Tetragonal LiNiO2 from first principles

This crystal was derived from CuNiO2 (C2; itself made from CuO by substitution) by replacing Cu by Li.

Method
The geometry is from PBEsol (VASP, 520 eV cutoff) under symmetry constraints. Values from the machine-learned potential PET-OMat-S follow a separate relaxation.

Computing times, on virtual CPUs of a shared server
Method | k-points | One run
PBEsol (VASP) | 12×12×4 | 3.2 min on 2 CPUs
PET-OMat-S | n/a | under 1 s on 1 CPU
One run is the wall time to compute the 8-atom cell from scratch, at fixed geometry with those k-points, plus any analysis of its bands, orbitals and charges, which differs between methods.

A machine-learned potential finds that this structure, once disturbed, distorts and gains at least 238 meV per atom. The density of states is a broadened average over interpolated bands, and can be 20% or more from the value at the Fermi level itself. PBEsol often misses the gap of magnetic compounds like this one. Bulk LiNiO2 was computed with parallel spins. At its relaxed geometry under PBEsol, the lower of two antiparallel starts ends within 15 meV per magnetic atom, so the true order is left open.

Structure
The crystal is tetragonal (P-4m2). Its primitive cell in fractional coordinates:
a, b, c = 2.718, 2.718, 10.58 Å; α, β, γ = 90°, 90°, 90°
O 0.5 0.5 0.7324
O 0.5 0.5 0
O 0.5 0.5 0.2676
O 0.5 0.5 0.5
Ni 0 0.5 0.6205
Ni 0.5 0 0.3795
Li 0.5 0 0.8747
Li 0 0.5 0.1253

Properties
Formation energy (eV/atom): PBEsol gives −1.079
Spin moment per atom (μB): PBEsol gives 0.15
Volume per atom (Å³): PBEsol gives 9.77, PET-OMat-S gives 10.44
Density of states at E_F (states/eV per atom): PBEsol gives 0.61

It has no band gap in PBEsol, and the states at the Fermi level are mainly Ni d and O p.

Experiment
A sample of this composition has been made, with a cell that fits R-3m (Toma et al., 2020).

Stability
At 0 K, PET-OMat-S finds it unstable, with imaginary vibration at the zone centre (down to 70i cm⁻¹).